Relaxed structures: Li4PCl

Films of Li4PCl with (11-20) faces were cut to different thicknesses. Each has the bulk's composition, and bare surfaces. Indices refer to the conventional cell of the ordered crystal (R-3m). The in-plane lattice was held at the bulk's, and all atoms relaxed.

The (11-20) surface of Li4PCl (R-3m), 4.2 Å film, relaxed in PBEsol (GPAW):
12
Lattice="7.4595 -0.0003 0 -2.3717 6.8887 0 0 0 15.1031" pbc="T T F"
Li 6.505 1.094 6.53
Li -1.417 5.794 6.53
P -1.186 3.444 6.622
Li 4.126 2.547 6.735
Li 0.962 4.342 6.735
Cl 3.73 0 6.829
Cl 2.544 3.444 8.274
Li 2.147 0.898 8.369
Li 2.94 5.991 8.369
P 0 0 8.481
Li -0.231 2.35 8.574
Li 5.319 4.538 8.574

The (11-20) surface of Li4PCl (R-3m), 6.3 Å film, relaxed in PBEsol (GPAW):
18
Lattice="7.4595 -0.0003 0 -2.3717 6.8887 0 0 0 17.2061" pbc="T T F"
P -1.186 3.444 6.43
Li 6.533 1.118 6.6
Li -1.446 5.77 6.6
Li 4.136 2.513 6.703
Li 0.951 4.376 6.703
Cl 3.73 0 6.789
P 0 0 8.603
Li 2.271 0.698 8.603
Li -0.306 2.534 8.603
Cl 2.544 3.444 8.603
Li 5.394 4.354 8.603
Li 2.816 6.191 8.603
Cl 3.73 0 10.417
Li 4.136 2.513 10.504
Li 0.951 4.376 10.504
Li 6.533 1.118 10.606
Li -1.446 5.77 10.606
P -1.186 3.444 10.776

The (11-20) surface of Li4PCl (R-3m), 8.4 Å film, relaxed in PBEsol (GPAW):
24
Lattice="7.4595 -0.0003 0 -2.3717 6.8887 0 0 0 19.3092" pbc="T T F"
Li 6.567 1.126 6.526
P -1.186 3.444 6.489
Li -1.479 5.762 6.526
Li 4.146 2.513 6.824
Li 0.942 4.375 6.824
Cl 3.73 0 6.927
P 0 0 8.5
Li -0.379 2.453 8.628
Cl 2.544 3.444 8.608
Li 5.467 4.435 8.628
Li 2.239 0.713 8.652
Li 2.849 6.176 8.652
Cl 3.73 0 10.701
Li 6.652 0.991 10.681
Li 4.035 2.731 10.657
Li 1.053 4.157 10.657
Li -1.565 5.898 10.681
P -1.186 3.444 10.809
Cl 2.544 3.444 12.383
Li 2.128 0.931 12.486
Li 2.96 5.958 12.486
P 0 0 12.82
Li -0.293 2.318 12.783
Li 5.381 4.571 12.783

The (11-20) surface of Li4PCl (R-3m), 10.5 Å film, relaxed in PBEsol (GPAW):
30
Lattice="7.4595 -0.0003 0 -2.3717 6.8887 0 0 0 21.4123" pbc="T T F"
P -1.186 3.444 6.444
Li 6.558 1.118 6.528
Li -1.47 5.77 6.528
Li 4.156 2.502 6.844
Li 0.932 4.386 6.844
Cl 3.73 0 6.958
P 0 0 8.526
Li -0.38 2.459 8.589
Li 5.468 4.429 8.589
Li 2.244 0.697 8.703
Cl 2.544 3.444 8.718
Li 2.844 6.192 8.703
Cl 3.73 0 10.706
Li 6.705 1.039 10.706
Li 4.036 2.726 10.706
P -1.186 3.444 10.706
Li 1.052 4.163 10.706
Li -1.617 5.85 10.706
Li 2.244 0.697 12.71
Cl 2.544 3.444 12.694
Li 2.844 6.192 12.71
Li -0.38 2.459 12.823
Li 5.468 4.429 12.823
P 0 0 12.886
Cl 3.73 0 14.454
Li 4.156 2.502 14.569
Li 0.932 4.386 14.569
Li 6.558 1.118 14.885
Li -1.47 5.77 14.885
P -1.186 3.444 14.969
